Crystal record: YAuZn4 (F-43m)

This crystal was built from YRhZn4 (F-43m) by replacing Rh by Au.

The geometry is from r2SCAN (VASP, 450 eV cutoff) under symmetry constraints. Values from PBEsol (VASP) and the machine-learned potential MACE-MPA-0 follow a separate relaxation.

Computing times, on virtual CPUs of a shared AMD EPYC server
Method | k-points | One run
r2SCAN (VASP) | 10×10×10 | 3.7 min on 2 CPUs
PBEsol (VASP) | 10×10×10 | 97 s on 1 CPU
HLE17 (VASP) | 10×10×10 | 8.1 min on 1 CPU
r2SCAN+rVV10 (VASP) | 10×10×10 | 3.8 min on 8 CPUs
MACE-MPA-0 | n/a | under 1 s on 1 CPU
One run is the wall time to compute the 6-atom cell from scratch, at fixed geometry with those k-points, plus any analysis of its bands, orbitals and charges, which differs between methods.

A machine-learned potential finds that this structure, once disturbed, distorts and gains at least 75 meV per atom. Optical values are for the mean permittivity over polarisations, from direct transitions, broadened by 0.1 eV or more, and lack excitons, local fields and phonons. They have a k-mesh of their own (16×16×16), which can leave them a few per cent off. Free electrons have Gaussian fillings of 0.2 eV here, and an assumed damping of 0.1 eV. In tests on known metals, the reflectance of orange or red light was typically 5 points off, but up to 30 in coloured ones such as copper and gold. In tests on known crystals, the index and extinction at 193 nm were typically 0.1 off, and at times 0.6. The density of states is a broadened average over interpolated bands, and can be 20% or more from the value at the Fermi level itself.

Cubic, F-43m (No. 216), with a = 7.413 Å
Zn 16e (0.125, 0.125, 0.625)
Y 4a (0, 0, 0)
Au 4c (1/4, 1/4, 1/4)

Property | r2SCAN | PBEsol | MACE-MPA-0
Formation energy (eV/atom) | −0.266 | −0.261 | −0.247
Volume per atom (Å³) | 16.97 | 16.59 | 17.52
Reflectance at 589 nm (%) | 67.7 | 67.3 | n/a
Refractive index at 589 nm | 2.72 | 2.62 | n/a
Extinction coefficient at 193 nm | 1.99 | 2.12 | n/a
Density of states at E_F (states/eV per atom) | 0.49 | 0.54 | n/a

It has no band gap in r2SCAN. Local-orbital LDA in the program SIESTA disagrees on the volume per atom, giving 15.33 Å³.

At 0 K, MACE-MPA-0 finds it unstable, with imaginary vibration at the zone centre (down to 34i cm⁻¹).